Orthorhombic CdRu2P from first principles

This crystal was modelled from MgRu2P (Cmcm) by replacing Mg by Cd.

VASP relaxed the cell in r2SCAN, with PBE PAW potentials (P, Ru_pv, Cd), a 520 eV cutoff, Gaussian smearing of 0.1 eV. A copy was also relaxed with PBEsol (VASP) and the machine-learned potential MACE-MPA-0.

Computing times, on virtual CPUs of a shared Intel Xeon server
Method | k-points | One run
r2SCAN (VASP) | 11×6×11 | not given
r2SCAN (GPAW) | 11×6×11 | 11 min on 8 CPUs
PBEsol (VASP) | 11×6×11 | not given
OFR2 (VASP) | 11×6×11 | not given
MACE-MPA-0 | n/a | under 1 s on 1 CPU
One run is the wall time to compute the 8-atom cell from scratch, at fixed geometry with those k-points, plus any analysis of its bands, orbitals and charges, which differs between methods.

The formation energy's elemental references include orthorhombic P. The density of states is a broadened average over interpolated bands, and can be 20% or more from the value at the Fermi level itself.

Property | Method and value
Formation energy (eV/atom) | r2SCAN gives −0.319, PBEsol gives −0.292, MACE-MPA-0 gives −0.291
Volume per atom (Å³) | r2SCAN gives 15.30, PBEsol gives 14.96, MACE-MPA-0 gives 15.39
Bulk modulus (GPa) | MACE-MPA-0 gives 138
Density of states at E_F (states/eV per atom) | r2SCAN gives 0.68, PBEsol gives 0.71

It has no band gap in r2SCAN, and the states at the Fermi level are mainly Ru d.

At 0 K, MACE-MPA-0 finds no imaginary vibration in a supercell of 16 atoms.

data_CdRu2P
_symmetry_space_group_name_H-M 'Cmcm'
_symmetry_Int_Tables_number 63
_cell_length_a 3.075
_cell_length_b 13.197
_cell_length_c 6.032
_cell_angle_alpha 90
_cell_angle_beta 90
_cell_angle_gamma 90
loop_
_atom_site_label
_atom_site_fract_x
_atom_site_fract_y
_atom_site_fract_z
Cd1 0 0.0079 0.75
P1 0 0.2144 0.25
Ru1 0 0.3448 0.0002